Crystal record: BiGaSO6 (P312)

BiGaSO6 was derived from BiGaTeO6 (P312) by replacing Te by S.

How was it computed?
HSE06: hybrid DFT (VASP), gave the structure
r2SCAN: meta-GGA DFT (VASP), relaxed for itself
PET-OMAD-S+D3(BJ): machine-learned potential, relaxed for itself
MS2: meta-GGA DFT (GPAW), at the HSE06 geometry

Computing times, on virtual CPUs of a shared Intel Xeon server
Method | k-points | One run
HSE06 (VASP) | 3×3×3 | not given
r2SCAN (VASP) | 6×6×5 | not given
MS2 (GPAW) | 6×6×5 | 5.2 min on 2 CPUs
SCAN+rVV10 (VASP) | 6×6×5 | not given
DD-r2SCANH (VASP) | 3×3×3 | not given
PET-OMAD-S+D3(BJ) | n/a | under 1 s on 1 CPU
One run is the wall time to compute the 9-atom cell from scratch, at fixed geometry with those k-points, plus any analysis of its bands, orbitals and charges, which differs between methods. One run of DD-r2SCANH (VASP) leaves out the run for its permittivity. Semilocal runs correct the energies, forces and stresses of HSE06 (VASP) for a coarse k-mesh, and a single run's time leaves them out.

Spin-orbit coupling is left out of the properties listed below, though the crystal holds Bi. The formation energy's elemental references include the S8 molecule. The HSE06 k-mesh is coarse, which can put its gap about 0.1 eV off.

Where are the atoms?
data_BiGaSO6
_symmetry_space_group_name_H-M 'P312'
_symmetry_Int_Tables_number 149
_cell_length_a 4.866
_cell_length_b 4.866
_cell_length_c 4.91
_cell_angle_alpha 90
_cell_angle_beta 90
_cell_angle_gamma 120
loop_
_atom_site_label
_atom_site_fract_x
_atom_site_fract_y
_atom_site_fract_z
O1 0.3989 0.0435 0.3036
Ga1 0.3333 0.6667 0.5
S1 0.6667 0.3333 0.5
Bi1 0 0 0

Ga has 6 O at 1.95 Å; Bi has 6 O at 2.37 Å; S has 6 O at 1.67 Å.

What is known of its stability?
At 0 K, PBEsol in the program VASP finds no imaginary vibration at the zone centre.

What does the calculation predict?
Property | HSE06 | r2SCAN | PET-OMAD-S+D3(BJ) | MS2
Band gap (eV) | 3.86 | 2.83 | n/a | 2.78
Formation energy (eV/atom) | −1.241 | −1.342 | n/a | n/a
Volume per atom (Å³) | 11.19 | 11.30 | 11.07 | n/a
Bulk modulus (GPa) | 173 | 172 | 166 | n/a
Harmonic-mean electron mass (m_e) | n/a | 0.701 | n/a | 0.670
Harmonic-mean hole mass (m_e) | n/a | 0.61 | n/a | 0.58
Shear modulus (GPa) | 77 | 76 | 73 | n/a